Relaxed structures: Cs3RbCd2Pb2

In Cs3RbCd2Pb2, one Pb atom in 8 (site 2 of 2) was replaced by In, Sn or Tl. All runs used one cell of 32 atoms, in which the atoms and the lattice relaxed.

Cs3RbCd2Pb2 (Pm), relaxed in r2SCAN+rVV10:
{"group": "Pm", "cell": {"a": 7.187, "b": 6.865, "c": 7.586, "beta": 106.58}, "sites": [["Cd", "2c", 0.5209, 0.2483, 0.1849], ["Cs", "1a", 0.3347, 0, 0.6702], ["Cs", "1a", 0.9852, 0, 0.9982], ["Cs", "1b", 0.0588, 0.5, 0.3588], ["Pb", "1a", 0.7734, 0, 0.4426], ["Pb", "1b", 0.288, 0.5, 0.9155], ["Rb", "1b", 0.7163, 0.5, 0.6903]]}

Cs3RbCd2Pb2 (Pm), relaxed in HISS:
{"group": "Pm", "cell": {"a": 7.409, "b": 7.013, "c": 7.614, "beta": 106.42}, "sites": [["Cd", "2c", 0.5237, 0.2489, 0.1835], ["Cs", "1a", 0.335, 0, 0.6653], ["Cs", "1a", 0.9921, 0, 0.9957], ["Cs", "1b", 0.0539, 0.5, 0.363], ["Pb", "1a", 0.7693, 0, 0.4341], ["Pb", "1b", 0.2894, 0.5, 0.9252], ["Rb", "1b", 0.7109, 0.5, 0.6953]]}

In substituting for Pb (site 2 of 2) in Cs3RbCd2Pb2 (Pm), 1 in 8, spin-polarized, relaxed in HSE06:
32
Lattice="-5.2582 -7.0912 -7.3377 5.2582 -7.0912 7.3377 -9.5513 0 7.3105" pbc="T T T"
Pb -4.776 -7.054 -3.209
Cd -3.479 -8.831 -1.377
Cd -3.484 -5.301 -1.356
Cs -14.759 -7.115 -0.017
Cs -7.341 -7.105 0.027
Pb -2.338 -10.637 0.531
Pb -2.31 -3.546 0.573
Rb 1.484 -10.637 2.199
Rb 1.509 -3.546 2.245
Rb -5.916 -10.637 2.275
Rb -5.929 -3.546 2.253
Cs -10.594 -7.108 2.432
Cs -3.223 -7.079 2.432
Pb 0.482 -7.129 4.129
Pb -6.915 -7.047 4.121
Cs -9.134 -10.637 4.681
Cs -1.816 -10.637 4.682
Cs -9.156 -3.546 4.674
Cs -1.763 -3.546 4.699
Cd -5.654 -12.441 5.978
Cd 1.774 -8.882 5.982
Cd -5.654 -8.832 5.978
Cd 1.779 -5.351 5.961
Cd -5.611 -5.319 5.984
Cd -5.611 -1.772 5.984
Cs -9.5 -7.068 7.32
Cs -2.083 -7.078 7.365
In -4.415 -10.637 7.807
Pb -4.439 -3.546 7.905
Cs -5.336 -7.074 9.769
Cs 2.035 -7.103 9.77
Pb -1.657 -7.136 11.459

In substituting for Pb (site 2 of 2) in Cs3RbCd2Pb2 (Pm), 1 in 8, spin-polarized, relaxed in PBEsol:
32
Lattice="-5.1614 -6.877 -7.1734 5.1614 -6.877 7.1734 -9.3334 0 7.1169" pbc="T T T"
Pb -4.723 -6.848 -3.174
Cd -3.399 -8.567 -1.347
Cd -3.397 -5.145 -1.338
Cs -14.451 -6.893 -0.057
Cs -7.201 -6.892 -0.005
Pb -2.252 -10.316 0.569
Pb -2.215 -3.439 0.592
Rb 1.499 -10.316 2.12
Rb -5.766 -10.316 2.227
Rb -5.779 -3.439 2.157
Rb 1.489 -3.439 2.198
Cs -10.378 -6.894 2.355
Cs -3.153 -6.866 2.375
Pb 0.439 -6.906 4
Pb -6.796 -6.832 3.96
Cs -8.951 -3.439 4.542
Cs -8.931 -10.316 4.558
Cs -1.739 -10.316 4.57
Cs -1.711 -3.439 4.588
Cd 1.765 -8.609 5.835
Cd -5.472 -5.158 5.82
Cd 1.763 -5.187 5.827
Cd -5.472 -1.719 5.82
Cd -5.571 -12.073 5.874
Cd -5.571 -8.558 5.874
Cs -9.29 -6.861 7.117
Cs -2.039 -6.862 7.169
In -4.267 -10.316 7.624
Pb -4.301 -3.439 7.75
Cs -5.217 -6.86 9.528
Cs 2.008 -6.888 9.549
Pb -1.634 -6.922 11.134

In substituting for Pb (site 2 of 2) in Cs3RbCd2Pb2 (Pm), 1 in 8, spin-polarized, relaxed in r2SCAN:
32
Lattice="-5.1585 -7.0323 -7.2965 5.1585 -7.0323 7.2965 -9.4516 0 7.3277" pbc="T T T"
Pb -4.69 -6.993 -3.205
Cd -3.418 -8.753 -1.364
Cd -3.422 -5.255 -1.345
Cs -7.234 -7.043 0.038
Pb -2.327 -10.548 0.56
Pb -2.285 -3.516 0.599
Rb 1.442 -10.548 2.196
Rb -5.881 -10.548 2.338
Rb -5.881 -3.516 2.29
Rb 1.441 -3.516 2.272
Cs -10.441 -7.049 2.444
Cs -3.167 -7.024 2.404
Pb 0.468 -7.071 4.092
Pb -6.814 -6.994 4.112
Cs -9.05 -10.548 4.719
Cs -1.822 -10.548 4.687
Cs -9.059 -3.516 4.707
Cs -1.77 -3.516 4.711
Cd 1.741 -5.312 5.933
Cd -5.622 -12.336 6.012
Cd -5.622 -8.761 6.012
Cd 1.737 -8.809 5.951
Cd -5.547 -5.277 5.986
Cd -5.547 -1.756 5.986
Cs -9.389 -7.007 7.321
Cs -2.075 -7.022 7.335
Cs -9.389 -0.025 7.321
In -4.397 -10.548 7.821
Pb -4.428 -3.516 7.927
Cs -5.283 -7.016 9.74
Cs 1.992 -7.041 9.7
Pb -1.656 -7.071 11.409

In substituting for Pb (site 2 of 2) in Cs3RbCd2Pb2 (Pm), 1 in 8, spin-polarized, relaxed in r2SCAN+rVV10:
32
Lattice="-5.0812 -6.8849 -7.2611 5.0812 -6.8849 7.2611 -9.2901 0 7.2774" pbc="T T T"
Pb -4.634 -6.848 -3.214
Cd -3.357 -8.568 -1.359
Cd -3.362 -5.147 -1.344
Cs -14.278 -6.91 0.018
Cs -7.09 -6.9 0.037
Pb -2.273 -10.327 0.582
Pb -2.227 -3.442 0.613
Rb 1.407 -10.327 2.179
Rb -5.798 -10.327 2.309
Rb -5.788 -3.442 2.256
Rb 1.4 -3.442 2.263
Cs -10.264 -6.899 2.432
Cs -3.102 -6.878 2.388
Pb 0.447 -6.922 4.047
Pb -6.705 -6.847 4.05
Cs -8.922 -10.327 4.675
Cs -1.825 -10.327 4.657
Cs -8.929 -3.442 4.663
Cs -1.769 -3.442 4.673
Cd 1.72 -8.623 5.917
Cd -5.447 -5.17 5.946
Cd 1.724 -5.202 5.903
Cd -5.447 -1.715 5.946
Cd -5.528 -12.083 5.98
Cd -5.528 -8.571 5.98
Cs -9.197 -6.86 7.279
Cs -2.009 -6.87 7.298
In -4.309 -10.327 7.802
Pb -4.343 -3.442 7.906
Cs 1.979 -6.891 9.65
Cs -5.183 -6.871 9.693
Pb -1.624 -6.922 11.311

In substituting for Pb (site 2 of 2) in Cs3RbCd2Pb2 (Pm), 1 in 8, spin-polarized, relaxed in HISS:
32
Lattice="-5.2747 -7.0337 -7.3267 5.2747 -7.0337 7.3267 -9.5418 0 7.2713" pbc="T T T"
Pb -4.772 -6.996 -3.194
Cd -3.491 -8.76 -1.37
Cd -3.495 -5.257 -1.351
Cs -14.779 -7.057 -0.027
Cs -7.363 -7.056 0.025
Pb -2.329 -10.551 0.506
Pb -2.3 -3.517 0.547
Rb -5.914 -10.551 2.247
Rb 1.482 -10.551 2.2
Rb -5.928 -3.517 2.219
Rb 1.521 -3.517 2.238
Cs -10.586 -7.048 2.416
Cs -3.21 -7.022 2.431
Cs -3.21 -0.012 2.431
Pb 0.502 -7.071 4.133
Pb -6.905 -6.981 4.109
Cs -9.121 -10.551 4.63
Cs -9.146 -3.517 4.62
Cs -1.808 -10.551 4.654
Cs -1.751 -3.517 4.655
Cd -5.647 -12.344 5.942
Cd -5.647 -8.757 5.942
Cd 1.779 -8.81 5.976
Cd -5.608 -5.271 5.959
Cd 1.783 -5.308 5.957
Cd -5.608 -1.763 5.959
Cs -9.505 -7.01 7.299
Cs -2.088 -7.011 7.352
In -4.415 -10.551 7.756
Pb -4.414 -3.517 7.854
Cs -5.311 -7.02 9.743
Pb -1.63 -7.086 11.435

Sn substituting for Pb (site 2 of 2) in Cs3RbCd2Pb2 (Pm), 1 in 8, relaxed in HSE06:
32
Lattice="-5.2184 -7.0641 -7.3117 5.2184 -7.0641 7.3117 -9.562 0 7.3454" pbc="T T T"
Pb -4.749 -7.06 -3.191
Cd -3.463 -8.819 -1.346
Cd -3.464 -5.303 -1.345
Cs -7.322 -7.042 0.035
Cs -14.724 -7.066 0.055
Pb -2.315 -10.596 0.576
Pb -2.321 -3.532 0.583
Rb 1.501 -10.596 2.22
Rb 1.478 -3.532 2.237
Rb -5.921 -10.596 2.255
Rb -5.946 -3.532 2.254
Cs -3.222 -7.063 2.445
Cs -10.596 -7.05 2.452
Pb 0.47 -7.068 4.12
Pb -6.921 -7.083 4.168
Cs -9.187 -10.596 4.71
Cs -1.786 -10.596 4.689
Cs -9.182 -3.532 4.703
Cs -1.792 -3.532 4.694
Cd -5.627 -12.355 6.01
Cd -5.627 -8.837 6.01
Cd 1.754 -8.825 5.967
Cd -5.625 -5.308 5.989
Cd 1.755 -5.309 5.966
Cd -5.625 -1.756 5.989
Cs -2.103 -7.086 7.347
Cs -9.505 -7.062 7.366
Sn -4.483 -10.596 7.86
Pb -4.473 -3.532 7.91
Cs -5.378 -7.078 9.764
Cs 1.996 -7.065 9.757
Pb -1.703 -7.045 11.48

Sn substituting for Pb (site 2 of 2) in Cs3RbCd2Pb2 (Pm), 1 in 8, relaxed in PBEsol:
32
Lattice="-5.1282 -6.8559 -7.1557 5.1282 -6.8559 7.1557 -9.3436 0 7.151" pbc="T T T"
Pb -4.705 -6.851 -3.165
Cd -3.387 -8.557 -1.332
Cd -3.39 -5.146 -1.329
Cs -14.429 -6.858 0.006
Cs -7.18 -6.834 0.009
Pb -2.235 -10.284 0.596
Pb -2.239 -3.428 0.605
Rb -5.781 -10.284 2.183
Rb 1.48 -10.284 2.164
Rb -5.8 -3.428 2.188
Rb 1.461 -3.428 2.179
Cs -3.158 -6.856 2.386
Cs -10.378 -6.839 2.378
Pb -6.807 -6.874 4.021
Pb 0.423 -6.861 3.99
Cs -8.973 -10.284 4.588
Cs -1.737 -10.284 4.579
Cs -8.967 -3.428 4.584
Cs -1.735 -3.428 4.589
Cd 1.738 -8.565 5.827
Cd -5.485 -5.153 5.836
Cd 1.742 -5.155 5.824
Cd -5.485 -1.702 5.836
Cd -5.482 -11.989 5.85
Cd -5.482 -8.579 5.85
Cs -9.301 -6.854 7.161
Cs -2.052 -6.877 7.165
Sn -4.337 -10.284 7.71
Pb -4.327 -3.428 7.76
Cs -5.25 -6.873 9.534
Cs 1.971 -6.856 9.542
Pb -1.678 -6.838 11.177

Sn substituting for Pb (site 2 of 2) in Cs3RbCd2Pb2 (Pm), 1 in 8, relaxed in r2SCAN:
32
Lattice="-5.1369 -7.0008 -7.2702 5.1369 -7.0008 7.2702 -9.4743 0 7.3477" pbc="T T T"
Pb -4.678 -6.997 -3.187
Cd -3.411 -8.738 -1.334
Cd -3.413 -5.257 -1.333
Cs -7.232 -6.98 0.047
Cs -14.55 -7.003 0.086
Pb -2.299 -10.501 0.602
Pb -2.305 -3.5 0.609
Rb 1.445 -10.501 2.231
Rb 1.423 -3.5 2.248
Rb -5.89 -10.501 2.29
Rb -5.91 -3.5 2.294
Cs -3.175 -7.001 2.426
Cs -10.465 -6.988 2.455
Pb 0.459 -7.005 4.083
Pb -6.846 -7.018 4.152
Cs -9.103 -10.501 4.734
Cs -1.789 -10.501 4.686
Cs -9.098 -3.5 4.729
Cs -1.79 -3.5 4.697
Cd 1.724 -8.744 5.937
Cd 1.726 -5.263 5.936
Cd -5.571 -12.245 5.999
Cd -5.571 -8.757 5.999
Cd -5.571 -5.263 5.984
Cd -5.571 -1.738 5.984
Cs -2.095 -7.022 7.317
Cs -9.413 -6.998 7.357
Sn -4.464 -10.501 7.863
Pb -4.454 -3.5 7.917
Cs -5.328 -7.014 9.725
Cs 1.962 -7.001 9.696
Pb -1.71 -6.984 11.422

Sn substituting for Pb (site 2 of 2) in Cs3RbCd2Pb2 (Pm), 1 in 8, relaxed in r2SCAN+rVV10:
32
Lattice="-5.0545 -6.8571 -7.2367 5.0545 -6.8571 7.2367 -9.3122 0 7.3061" pbc="T T T"
Pb -4.611 -6.854 -3.2
Cd -3.348 -8.557 -1.329
Cd -3.352 -5.151 -1.327
Cs -7.079 -6.838 0.05
Cs -14.275 -6.861 0.083
Pb -2.25 -10.286 0.625
Pb -2.258 -3.429 0.633
Rb 1.4 -10.286 2.222
Rb 1.382 -3.429 2.236
Rb -5.807 -10.286 2.274
Rb -5.828 -3.429 2.279
Cs -3.111 -6.857 2.415
Cs -10.282 -6.843 2.439
Pb 0.444 -6.86 4.037
Pb -6.741 -6.87 4.098
Cs -8.976 -10.286 4.698
Cs -1.785 -10.286 4.658
Cs -8.975 -3.429 4.693
Cs -1.785 -3.429 4.667
Cd 1.703 -8.563 5.909
Cd 1.706 -5.157 5.908
Cd -5.47 -11.999 5.962
Cd -5.47 -8.572 5.962
Cd -5.473 -5.155 5.952
Cd -5.473 -1.702 5.952
Cs -9.22 -6.853 7.32
Cs -2.025 -6.876 7.286
Sn -4.381 -10.286 7.846
Pb -4.367 -3.429 7.902
Cs -5.227 -6.871 9.676
Cs 1.943 -6.857 9.651
Pb -1.686 -6.844 11.335

Sn substituting for Pb (site 2 of 2) in Cs3RbCd2Pb2 (Pm), 1 in 8, relaxed in HISS:
32
Lattice="-5.2444 -7.0085 -7.2915 5.2444 -7.0085 7.2915 -9.5592 0 7.289" pbc="T T T"
Pb -4.758 -7.004 -3.175
Cd -3.484 -8.75 -1.342
Cd -3.484 -5.261 -1.342
Cs -14.767 -7.01 0.034
Cs -7.354 -6.991 0.034
Pb -2.306 -10.513 0.543
Pb -2.309 -3.504 0.549
Rb -5.92 -10.513 2.218
Rb 1.505 -10.513 2.202
Rb -5.941 -3.504 2.217
Rb 1.487 -3.504 2.215
Cs -10.6 -6.995 2.435
Cs -3.212 -7.008 2.441
Pb -6.91 -7.024 4.144
Pb 0.487 -7.013 4.116
Cs -9.174 -10.513 4.645
Cs -1.772 -10.513 4.638
Cs -9.17 -3.504 4.639
Cs -1.774 -3.504 4.643
Cd 1.761 -8.756 5.95
Cd 1.761 -5.267 5.949
Cd -5.628 -12.26 5.974
Cd -5.628 -8.765 5.974
Cd -5.629 -5.266 5.958
Cd -5.629 -1.743 5.958
Cs -9.523 -7.007 7.326
Cs -2.11 -7.026 7.326
Sn -4.468 -10.513 7.796
Pb -4.451 -3.504 7.842
Cs -5.356 -7.022 9.726
Cs 2.032 -7.009 9.732
Pb -1.666 -6.993 11.435

Tl substituting for Pb (site 2 of 2) in Cs3RbCd2Pb2 (Pm), 1 in 8, spin-polarized, relaxed in HSE06:
32
Lattice="-5.258 -7.0957 -7.34 5.258 -7.0957 7.34 -9.546 0 7.31" pbc="T T T"
Pb -4.778 -7.058 -3.211
Cd -3.481 -8.837 -1.38
Cd -3.485 -5.304 -1.36
Cs -14.75 -7.118 -0.026
Cs -7.339 -7.123 0.024
Pb -2.34 -10.644 0.528
Pb -2.308 -3.548 0.568
Rb 1.479 -10.644 2.198
Rb 1.505 -3.548 2.244
Rb -5.914 -10.644 2.278
Rb -5.914 -3.548 2.258
Cs -10.592 -7.118 2.43
Cs -3.22 -7.086 2.426
Pb -6.912 -7.052 4.115
Pb 0.48 -7.133 4.129
Cs -9.131 -10.644 4.68
Cs -1.824 -10.644 4.689
Cs -9.155 -3.548 4.671
Cs -1.766 -3.548 4.696
Cd -5.647 -12.442 5.977
Cd 1.773 -8.888 5.98
Cd -5.647 -8.845 5.977
Cd 1.777 -5.355 5.96
Cd -5.612 -5.323 5.979
Cd -5.612 -1.773 5.979
Cs -9.492 -7.073 7.314
Cs -2.081 -7.068 7.364
Tl -4.375 -10.644 7.873
Pb -4.441 -3.548 7.901
Cs -5.334 -7.073 9.77
Cs 2.038 -7.105 9.766
Pb -1.654 -7.139 11.455

Tl substituting for Pb (site 2 of 2) in Cs3RbCd2Pb2 (Pm), 1 in 8, spin-polarized, relaxed in PBEsol:
32
Lattice="-5.155 -6.878 -7.171 5.155 -6.878 7.171 -9.3369 0 7.1259" pbc="T T T"
Pb -4.719 -6.861 -3.175
Cd -3.4 -8.579 -1.345
Cd -3.401 -5.153 -1.336
Cs -14.448 -6.885 -0.044
Cs -7.2 -6.902 -0.009
Pb -2.242 -10.317 0.575
Pb -2.231 -3.439 0.594
Rb 1.484 -10.317 2.141
Rb -5.77 -10.317 2.205
Rb -5.776 -3.439 2.191
Rb 1.478 -3.439 2.189
Cs -10.389 -6.897 2.356
Cs -3.157 -6.874 2.377
Pb -6.803 -6.857 3.986
Pb 0.436 -6.895 3.996
Cs -8.953 -10.317 4.553
Cs -1.743 -10.317 4.576
Cs -8.958 -3.439 4.564
Cs -1.717 -3.439 4.578
Cd -5.528 -11.995 5.828
Cd -5.528 -8.639 5.828
Cd 1.754 -8.603 5.835
Cd -5.486 -5.158 5.822
Cd 1.755 -5.177 5.827
Cd -5.486 -1.72 5.822
Cs -9.293 -6.871 7.127
Cs -2.045 -6.854 7.162
Tl -4.228 -10.317 7.746
Pb -4.308 -3.439 7.745
Cs -5.234 -6.859 9.527
Cs 1.998 -6.881 9.548
Pb -1.648 -6.899 11.157

Tl substituting for Pb (site 2 of 2) in Cs3RbCd2Pb2 (Pm), 1 in 8, spin-polarized, relaxed in r2SCAN:
32
Lattice="-5.1586 -7.0279 -7.3024 5.1586 -7.0279 7.3024 -9.4424 0 7.3276" pbc="T T T"
Pb -4.69 -6.989 -3.211
Cd -3.419 -8.747 -1.368
Cd -3.422 -5.252 -1.351
Cs -7.228 -7.046 0.035
Pb -2.327 -10.542 0.557
Pb -2.287 -3.514 0.595
Rb 1.446 -10.542 2.188
Rb -5.878 -10.542 2.338
Rb -5.872 -3.514 2.297
Rb 1.438 -3.514 2.27
Cs -10.434 -7.047 2.437
Cs -3.165 -7.02 2.4
Pb 0.468 -7.067 4.091
Pb -6.81 -6.997 4.108
Cs -9.046 -10.542 4.712
Cs -1.83 -10.542 4.692
Cs -9.057 -3.514 4.702
Cs -1.77 -3.514 4.707
Cd 1.74 -5.308 5.934
Cd -5.614 -12.321 6.02
Cd -5.614 -8.763 6.02
Cd 1.736 -8.804 5.951
Cd -5.546 -5.277 5.981
Cd -5.546 -1.751 5.981
Cs -9.379 -7.004 7.319
Cs -2.069 -7.01 7.337
Cs -9.379 -0.024 7.319
Tl -4.342 -10.542 7.891
Pb -4.427 -3.514 7.921
Cs -5.275 -7.009 9.74
Cs 1.994 -7.036 9.702
Pb -1.652 -7.059 11.411

Tl substituting for Pb (site 2 of 2) in Cs3RbCd2Pb2 (Pm), 1 in 8, spin-polarized, relaxed in r2SCAN+rVV10:
32
Lattice="-5.0843 -6.8788 -7.266 5.0843 -6.8788 7.266 -9.2814 0 7.2727" pbc="T T T"
Pb -4.637 -6.838 -3.223
Cd -3.36 -8.558 -1.367
Cd -3.366 -5.14 -1.35
Cs -14.274 -6.904 0.006
Cs -7.085 -6.897 0.034
Pb -2.275 -10.318 0.573
Pb -2.231 -3.439 0.611
Rb 1.414 -10.318 2.166
Rb -5.796 -10.318 2.303
Rb -5.783 -3.439 2.261
Rb 1.399 -3.439 2.261
Cs -10.257 -6.893 2.425
Cs -3.101 -6.873 2.383
Pb 0.447 -6.919 4.043
Pb -6.701 -6.849 4.046
Cs -8.917 -10.318 4.666
Cs -1.835 -10.318 4.658
Cs -8.926 -3.439 4.655
Cs -1.766 -3.439 4.669
Cd 1.719 -8.618 5.916
Cd -5.443 -5.17 5.941
Cd 1.724 -5.2 5.899
Cd -5.443 -1.709 5.941
Cd -5.518 -12.062 5.985
Cd -5.518 -8.574 5.985
Cs -9.19 -6.854 7.272
Cs -2.001 -6.861 7.3
Tl -4.251 -10.318 7.868
Pb -4.339 -3.439 7.899
Cs 1.983 -6.884 9.649
Cs -5.173 -6.864 9.691
Pb -1.617 -6.908 11.312

Tl substituting for Pb (site 2 of 2) in Cs3RbCd2Pb2 (Pm), 1 in 8, spin-polarized, relaxed in HISS:
32
Lattice="-5.2803 -7.0296 -7.3298 5.2803 -7.0296 7.3298 -9.5369 0 7.2644" pbc="T T T"
Pb -4.781 -6.989 -3.199
Cd -3.496 -8.752 -1.377
Cd -3.499 -5.252 -1.358
Cs -14.779 -7.053 -0.041
Cs -7.364 -7.057 0.023
Pb -2.331 -10.544 0.496
Pb -2.299 -3.515 0.54
Rb -5.913 -10.544 2.243
Rb 1.481 -10.544 2.194
Rb -5.917 -3.515 2.224
Rb 1.519 -3.515 2.236
Cs -10.585 -7.047 2.412
Cs -3.21 -7.02 2.422
Pb 0.499 -7.07 4.13
Pb -6.903 -6.983 4.101
Cs -9.114 -10.544 4.622
Cs -9.141 -3.515 4.606
Cs -1.817 -10.544 4.654
Cs -1.751 -3.515 4.65
Cd -5.64 -12.332 5.944
Cd -5.64 -8.757 5.944
Cd 1.782 -8.807 5.972
Cd -5.607 -5.272 5.952
Cd 1.784 -5.307 5.952
Cd -5.607 -1.758 5.952
Cs -9.499 -7.007 7.289
Cs -2.083 -7.002 7.352
Tl -4.368 -10.544 7.812
Pb -4.413 -3.515 7.846
Cs -5.305 -7.012 9.742
Cs 2.07 -7.039 9.752
Pb -1.622 -7.077 11.431
